Computed properties of NiCo2TiO6 (R3)

This crystal was modelled from NiCr2TiO6 (R3) by replacing Cr by Co.

PBEsol: plane-wave DFT (our DFT code), gave the structure
HSE06: hybrid DFT (our DFT code), relaxed for itself
PBEsol+U: plane-wave DFT (VASP; U = 4.2 eV on Ti d, U = 3.5 eV on Cr d, U = 5 eV on Co d, U = 6.2 eV on Ni d), at the PBEsol geometry

Computing times, on virtual CPUs of a shared AMD EPYC server
Method | k-points | One run
PBEsol (our DFT code) | 8×8×8 | 2.5 min on 1 CPU
PBEsol+U (VASP) | 8×8×8 | not given
r2SCAN (our DFT code) | 8×8×8 | 1.9 min on 1 CPU
r2SCAN-L (VASP) | 8×8×8 | not given
HSE06 (our DFT code) | 8×8×8 | 2.6 min on 12 CPUs
One run is the wall time to compute the 10-atom cell from scratch, at fixed geometry with those k-points, plus any analysis of its bands, orbitals and charges, which differs between methods.

Bulk NiCo2TiO6 was computed with one antiparallel order, which can lower its symmetry. At its relaxed geometry under PBEsol, the parallel order ends within 15 meV per magnetic atom, so the true order is left open.

The crystal is trigonal (R3). Its primitive cell in fractional coordinates:
a, b, c = 5.24, 5.24, 5.24 Å; α, β, γ = 55.03°, 55.03°, 55.03°
O 0.1977 0.5754 0.909
O 0.5754 0.909 0.1977
O 0.909 0.1977 0.5754
O 0.4065 0.0871 0.6937
O 0.0871 0.6937 0.4065
O 0.6937 0.4065 0.0871
Ti 0.5025 0.5025 0.5025
Co 0.798 0.798 0.798
Co 0.3029 0.3029 0.3029
Ni 0.9975 0.9975 0.9975

Method | Band gap (eV) | Formation energy (eV/atom) | Spin moment per atom (μB) | Volume per atom (Å³)
PBEsol | 0.28 | −1.585 | 0.20 | 9.00
HSE06 | 2.97 | −1.876 | 0.20 | 9.13
PBEsol+U | 0.00 | n/a | 0.20 | n/a

The PBEsol gap is so narrow that the bands may be crossed or inverted. The hybrid SCAN0 in the program VASP has no result, as it failed a test of convergence. PBEsol+DMFT in the program w2dynamics has no result, as its self-consistent loop didn't settle.

At 0 K, PBEsol finds no imaginary vibration at the zone centre, though r2SCAN in our DFT code finds it unstable, with imaginary vibration at the zone centre (down to 247i cm⁻¹).